Relaxed structures: ZrSnS4

Sheets with different numbers of (100) layers were taken from layered ZrSnS4, stacked as in the bulk. Indices refer to the conventional cell of the ordered crystal (C2/m). On the hexagonal axes of the simpler crystal in which Sn and Zr aren't told apart, (100) is of the type {0001}. Each sheet stands free in vacuum, and its atoms and in-plane lattice relaxed.

A sheet of ZrSnS4 (C2/m), 1 layer, relaxed in rev-vdW-DF2 (VASP):
6
Lattice="6.4211 0 0 0 3.6596 0 0 0 15.953" pbc="T T F"
S 2.169 0 6.503
S 5.401 1.83 6.503
Zr 0 0 7.976
Sn 3.211 1.83 7.976
S 1.02 1.83 9.45
S 4.252 0 9.45

A sheet of ZrSnS4 (C2/m), 2 layers, relaxed in rev-vdW-DF2 (VASP):
12
Lattice="6.4246 0 0 0 3.6605 0 0 0 21.7911" pbc="T T F"
S 2.162 0 6.483
S 5.394 1.83 6.483
Zr 6.417 0 7.961
Sn 3.208 1.83 7.951
S 4.248 0 9.436
S 1.014 1.83 9.427
S 2.053 0 12.364
S 5.243 1.83 12.355
Sn 6.283 0 13.84
Zr 3.074 1.83 13.83
S 4.097 0 15.308
S 0.904 1.83 15.308
